Relaxed structures: Mg2Pb5Se7

One point defect at a time was put into Mg2Pb5Se7: Se vacancy (site 1 of 4); Se vacancy (site 4 of 4); Mg interstitial. The perfect cell has 28 atoms. Its lattice was held, and the atoms relaxed.

Mg2Pb5Se7 (P-1), relaxed in r2SCAN+rVV10:
{"group": "P-1", "cell": {"a": 4.177, "b": 7.317, "c": 12.758, "alpha": 95.14, "beta": 90.0, "gamma": 106.58}, "sites": [["Mg", "2i", 0.4279, 0.8557, 0.2129], ["Pb", "1b", 0, 0, 0.5], ["Pb", "2i", 0.144, 0.2878, 0.0724], ["Pb", "2i", 0.2887, 0.5776, 0.6464], ["Se", "1d", 0.5, 0, 0], ["Se", "2i", 0.0519, 0.1041, 0.2742], ["Se", "2i", 0.1981, 0.3966, 0.8475], ["Se", "2i", 0.3574, 0.7147, 0.4134]]}

A neutral Se vacancy (site 1 of 4) in Mg2Pb5Se7 (P-1), 28-atom cell, relaxed in r2SCAN:
27
Lattice="-7.0467 2.0991 -0.0249 0 8.3966 0 1.2365 -4.1983 -12.7844" pbc="T T T"
Se 1.102 2.103 -12.674
Se 1.12 -2.133 -12.556
Pb -3.756 -1.871 -11.811
Pb -3.856 1.886 -11.784
Se -1.72 4.169 -10.824
Mg 0.178 2.334 -10.064
Mg 0.108 -2.324 -9.999
Se -5.575 2.102 -9.406
Se -5.242 6.323 -9.176
Pb -3.193 0.071 -8.69
Pb -3.167 4.154 -8.289
Se -1.316 6.338 -7.68
Se -1.175 2.092 -7.615
Pb 0.597 -0.023 -6.441
Pb 0.585 4.216 -6.358
Se -4.587 4.215 -5.372
Se -4.566 -0.01 -5.243
Pb -2.625 2.063 -4.454
Pb -2.627 6.328 -4.51
Se -0.474 0.015 -3.537
Se -0.43 4.181 -3.351
Mg -5.735 4.181 -2.898
Mg -5.762 8.403 -2.782
Se -4.195 2.12 -1.98
Se -4.07 6.248 -1.964
Pb -1.946 4.251 -0.863
Pb -1.931 8.336 -0.896

A neutral Se vacancy (site 1 of 4) in Mg2Pb5Se7 (P-1), 28-atom cell, relaxed in PBEsol:
27
Lattice="-6.9657 2.0849 -0.0102 -0.0002 8.339 0.0001 1.2484 -4.1697 -12.6137" pbc="T T T"
Se 1.164 -2.106 -12.481
Se 1.19 2.088 -12.512
Pb -3.681 -1.91 -11.662
Pb -3.761 1.918 -11.649
Se -1.718 4.15 -10.694
Mg 0.095 -2.278 -9.898
Mg 0.156 2.289 -9.946
Se -5.486 2.08 -9.25
Se -5.191 6.281 -9.05
Pb -3.155 0.068 -8.522
Pb -3.193 4.123 -8.138
Se -1.189 2.078 -7.475
Se -1.304 6.282 -7.518
Pb 0.614 -0.029 -6.341
Pb 0.59 4.195 -6.257
Se -4.507 4.177 -5.266
Se -4.477 -0.006 -5.221
Pb -2.54 6.269 -4.479
Pb -2.529 2.067 -4.444
Se -0.432 0.001 -3.49
Se -0.439 4.163 -3.335
Mg -5.699 4.153 -2.733
Mg -5.688 8.347 -2.712
Se -4.068 2.097 -1.926
Se -4.021 6.223 -1.917
Pb -1.913 8.28 -0.902
Pb -1.972 4.217 -0.811

A neutral Se vacancy (site 1 of 4) in Mg2Pb5Se7 (P-1), 28-atom cell, relaxed in r2SCAN+rVV10:
27
Lattice="-7.0129 2.0886 -0.0227 0 8.3544 0 1.2342 -4.1772 -12.6981" pbc="T T T"
Se 1.144 2.099 -12.621
Se 1.153 -2.125 -12.529
Pb -3.712 -1.879 -11.732
Pb -3.815 1.893 -11.715
Se -1.713 4.145 -10.759
Mg 0.096 -2.302 -9.952
Mg 0.167 2.314 -10.007
Se -5.575 2.093 -9.359
Se -5.229 6.294 -9.116
Pb -3.18 0.074 -8.61
Pb -3.188 4.129 -8.216
Se -1.332 6.303 -7.615
Se -1.188 2.084 -7.535
Pb 0.606 -0.029 -6.395
Pb 0.583 4.202 -6.299
Se -4.567 4.192 -5.324
Se -4.538 -0.01 -5.206
Pb -2.583 2.06 -4.454
Pb -2.591 6.29 -4.5
Se -0.459 0.01 -3.521
Se -0.438 4.16 -3.331
Mg -5.728 4.16 -2.812
Mg -5.745 8.36 -2.716
Se -4.143 2.108 -1.959
Se -4.043 6.219 -1.945
Pb -1.928 8.297 -0.909
Pb -1.953 4.225 -0.832

A neutral Se vacancy (site 4 of 4) in Mg2Pb5Se7 (P-1), 28-atom cell, relaxed in r2SCAN:
27
Lattice="-7.0467 2.0991 -0.0249 0 8.3966 0 1.2365 -4.1983 -12.7844" pbc="T T T"
Pb -4.169 -1.78 -12.025
Pb -3.945 2.018 -11.944
Se -1.801 -0.061 -10.869
Se -1.756 4.18 -10.877
Mg -0.1 2.118 -10.082
Mg -0.231 -2.126 -9.818
Se -5.498 2.065 -9.336
Se -5.447 6.339 -9.322
Pb -3.286 4.181 -8.393
Pb -3.302 0.01 -8.295
Se -1.296 2.104 -7.517
Se -1.364 6.288 -7.421
Pb 0.618 0 -6.392
Pb 0.618 4.198 -6.392
Se -4.446 4.208 -5.389
Se -4.514 -0.005 -5.292
Pb -2.508 2.089 -4.514
Pb -2.524 6.315 -4.416
Se -0.312 0.034 -3.473
Se -0.363 4.157 -3.488
Mg -5.579 4.226 -2.991
Mg -5.711 8.378 -2.727
Se -4.009 2.16 -1.94
Se -4.054 6.316 -1.932
Pb -1.865 8.478 -0.865
Pb -1.642 3.88 -0.785
Se 0 6.297 0

A neutral Se vacancy (site 4 of 4) in Mg2Pb5Se7 (P-1), 28-atom cell, relaxed in PBEsol:
27
Lattice="-6.9657 2.0849 -0.0102 -0.0002 8.339 0.0001 1.2484 -4.1697 -12.6137" pbc="T T T"
Pb -4.035 -1.828 -11.832
Pb -3.893 1.967 -11.774
Se -1.78 4.177 -10.755
Se -1.773 -0.037 -10.724
Mg -0.088 2.114 -9.98
Mg -0.211 -2.116 -9.735
Se -5.42 2.051 -9.193
Se -5.376 6.286 -9.182
Pb -3.277 4.154 -8.247
Pb -3.28 0.013 -8.148
Se -1.276 2.092 -7.409
Se -1.338 6.244 -7.319
Pb 0.624 0 -6.307
Pb 0.624 4.169 -6.307
Se -4.38 4.18 -5.305
Se -4.441 -0.007 -5.215
Pb -2.437 2.071 -4.476
Pb -2.441 6.27 -4.377
Se -0.297 0.033 -3.431
Se -0.342 4.138 -3.442
Mg -5.507 4.201 -2.889
Mg -5.63 8.31 -2.643
Se -3.944 2.122 -1.899
Se -3.938 6.247 -1.869
Pb -1.682 3.912 -0.792
Pb -1.825 8.456 -0.85
Se 0 6.254 0

A neutral Se vacancy (site 4 of 4) in Mg2Pb5Se7 (P-1), 28-atom cell, relaxed in r2SCAN+rVV10:
27
Lattice="-7.0129 2.0886 -0.0227 0 8.3544 0 1.2342 -4.1772 -12.6981" pbc="T T T"
Pb -4.148 -1.761 -11.949
Pb -3.916 2.004 -11.86
Se -1.793 -0.057 -10.797
Se -1.772 4.161 -10.814
Mg -0.101 2.108 -10.032
Mg -0.232 -2.117 -9.771
Se -5.473 2.055 -9.27
Se -5.428 6.304 -9.26
Pb -3.294 4.161 -8.326
Pb -3.302 0.01 -8.223
Se -1.295 2.094 -7.465
Se -1.359 6.255 -7.371
Pb 0.617 0 -6.349
Pb 0.617 4.177 -6.349
Se -4.484 -0.006 -5.256
Se -4.42 4.188 -5.35
Pb -2.477 2.078 -4.497
Pb -2.485 6.282 -4.394
Se -0.306 0.034 -3.45
Se -0.35 4.139 -3.461
Mg -5.547 4.206 -2.949
Mg -5.678 8.335 -2.689
Se -3.986 2.146 -1.923
Se -4.007 6.282 -1.907
Pb -1.862 8.439 -0.861
Pb -1.631 3.85 -0.772
Se 0 6.266 0

A neutral Mg interstitial in Mg2Pb5Se7 (P-1), 28-atom cell, relaxed in r2SCAN:
29
Lattice="-7.0467 2.0991 -0.0249 0 8.3966 0 1.2365 -4.1983 -12.7844" pbc="T T T"
Pb -3.778 -2.004 -11.968
Pb -3.868 2.143 -11.926
Se -1.74 0.122 -11.14
Se -1.712 4.279 -10.948
Mg 0.062 2.261 -10.579
Mg 0.12 -2.188 -10.53
Se -5.454 6.246 -9.499
Se -5.809 2.171 -9.45
Mg -1.434 0.064 -8.639
Pb -3.255 4.192 -8.335
Pb -4.305 0.085 -7.956
Se -1.296 2.24 -7.362
Se -1.453 6.24 -7.391
Pb -6.344 6.46 -6.511
Pb -6.205 2.104 -6.213
Se -4.392 4.262 -5.357
Se -4.148 0.113 -4.941
Pb -2.313 2.249 -4.537
Pb -2.361 6.33 -4.515
Se -0.226 0.061 -3.508
Se -0.08 4.32 -3.544
Mg -5.591 4.288 -2.847
Mg -5.603 8.49 -2.694
Se -3.947 2.254 -1.942
Se -3.956 6.347 -1.845
Pb -1.796 4.283 -1.113
Pb -1.928 8.475 -1.062
Se -6.948 8.517 -0.183
Se -6.951 4.256 -0.141

A neutral Mg interstitial in Mg2Pb5Se7 (P-1), 28-atom cell, relaxed in PBEsol:
29
Lattice="-6.9657 2.0849 -0.0102 -0.0002 8.339 0.0001 1.2484 -4.1697 -12.6137" pbc="T T T"
Pb -3.731 -1.993 -11.789
Pb -3.804 2.143 -11.78
Se -1.718 0.11 -10.969
Se -1.714 4.242 -10.798
Mg 0.053 2.264 -10.425
Mg 0.098 -2.161 -10.336
Se -5.64 2.202 -9.323
Se -5.37 6.22 -9.328
Mg -1.267 0.086 -8.498
Pb -3.264 4.172 -8.211
Pb -4.139 0.097 -7.854
Se -1.262 2.264 -7.259
Se -1.371 6.191 -7.342
Pb -6.222 6.385 -6.38
Pb -6.099 2.07 -6.12
Se -4.327 4.238 -5.277
Se -4.126 0.088 -4.899
Pb -2.268 2.219 -4.463
Pb -2.282 6.274 -4.468
Se -0.244 0.064 -3.468
Se -0.116 4.277 -3.504
Mg -5.547 4.248 -2.761
Mg -5.56 8.429 -2.632
Se -3.91 2.217 -1.92
Se -3.91 6.297 -1.864
Pb -1.806 4.246 -1.08
Pb -1.929 8.421 -1.028
Se -6.881 8.454 -0.179
Se -6.89 4.22 -0.131

A neutral Mg interstitial in Mg2Pb5Se7 (P-1), 28-atom cell, relaxed in r2SCAN+rVV10:
29
Lattice="-7.0129 2.0886 -0.0227 0 8.3544 0 1.2342 -4.1772 -12.6981" pbc="T T T"
Pb -3.757 -1.996 -11.881
Pb -3.853 2.137 -11.836
Se -1.732 0.119 -11.068
Se -1.713 4.253 -10.875
Mg 0.052 2.252 -10.496
Mg 0.104 -2.177 -10.438
Se -5.767 2.172 -9.384
Se -5.423 6.21 -9.43
Mg -1.423 0.068 -8.578
Pb -3.267 4.16 -8.271
Pb -4.272 0.085 -7.9
Se -1.436 6.199 -7.367
Se -1.27 2.241 -7.322
Pb -6.293 6.429 -6.459
Pb -6.178 2.088 -6.176
Se -4.369 4.24 -5.325
Se -4.114 0.117 -4.909
Pb -2.283 2.242 -4.509
Pb -2.335 6.29 -4.487
Se -0.228 0.061 -3.487
Se -0.074 4.304 -3.524
Mg -5.572 4.264 -2.807
Mg -5.572 8.451 -2.668
Se -3.928 2.241 -1.933
Se -3.938 6.312 -1.838
Pb -1.79 4.262 -1.109
Pb -1.929 8.434 -1.051
Se -6.917 8.475 -0.182
Se -6.922 4.232 -0.142
